Sm2Co5Ga2 (R-3m)

The starting structure is Materials Project mp-1188855.

VASP relaxed the atoms and the lattice in PBE, with PBE PAW potentials (Co, Ga_d, Sm_3), a 520 eV cutoff, Gaussian smearing of 0.1 eV and 6×6×6 k-points along the computed cell's own vectors. The spins are collinear and spin–orbit coupling is left out, so no moment has an orbital part. An atom's moment is the part within a sphere round it, so the atoms' moments needn't add up to the cell's. In a test, such moments on V to Ni lay typically 0.2 to 0.4 μB from measured ordered moments. In a test, a search of spin orders like the one below ended with antiparallel spins for three in four known antiferromagnets, and with parallel ones for seven in eight ferromagnets.

Computing times, on virtual CPUs of a shared Intel Xeon server
Method | k-points | Work | Runs | Total CPU time
PBE (VASP) | 6×6×6 | 1 cell of 18 atoms, relaxed | 4 | 20 h
A total includes any relaxation, mostly from another method's geometry, and further runs for band edges, spin states, other properties or references, whose cells and meshes can differ.

The 4f electrons of Sm are frozen in the core, as in Sm³⁺, so no computed moment includes theirs. By Hund's rules the free ion has 0.71 μB, from spin and orbit together, and a crystal's field can lower that. The PBE formation energy is against the pure elements, each relaxed by the same method, and has no fitted corrections. In a test on known compounds, such values lay typically 0.05 eV per atom from measured enthalpies, and over 0.18 in one case of ten. It doesn't show whether the crystal is stable against other compounds.

Net spin moment of the 18-atom cell, without the 4f electrons of Sm: PBE gives 6.47 μB
Formation energy: PBE gives −0.279 eV/atom
Volume: PBE gives 15.38 Å³ per atom

In PBE the state given has parallel spins, and no gap or one of under 0.1 eV. Its spins started with sizes of 2.5 μB on Co. The crystal was first relaxed from a start with parallel spins, and two other patterns of signs were then tried at that geometry. The first state is the one given. The nearest other had no atom with a moment of 0.1 μB or more, with a net moment of 0.00 μB for this cell, and lay 32 meV per atom of Co above it. An order that wasn't tried may lie lower. The relaxation kept the symmetry of the atoms and their starting spins. Any distortions of under 0.02 Å were then averaged out.

The crystal is trigonal (R-3m). Its 18-atom cell in POSCAR format:
Sm2Co5Ga2
1.0
-5.2288 0 0
2.6144 -4.5283 0
2.6144 1.5094 11.6887
Co Ga Sm
10 4 4
Direct
0 0.5 0.5
0.5 0 0
0.5 0.5 0
0 0.5 0
0.7814 0.3907 0.6678
0.2771 0.8864 0.6678
0.2771 0.3907 0.6678
0.2186 0.6093 0.3322
0.7229 0.1136 0.3322
0.7229 0.6093 0.3322
0.4442 0.7221 0.1663
0.5558 0.2779 0.8337
0.2236 0.6118 0.8354
0.7764 0.3882 0.1646
0.9025 0.9512 0.8537
0.0975 0.0488 0.1463
0.7055 0.8528 0.5583
0.2945 0.1472 0.4417

Spin moments in μB, without the 4f electrons of Sm, in the same order of atoms:
PBE: 1.43 0.24 0.24 0.24 0.92 0.92 0.92 0.92 0.92 0.92 −0.02 −0.02 −0.03 −0.03 −0.07 −0.07 −0.18 −0.18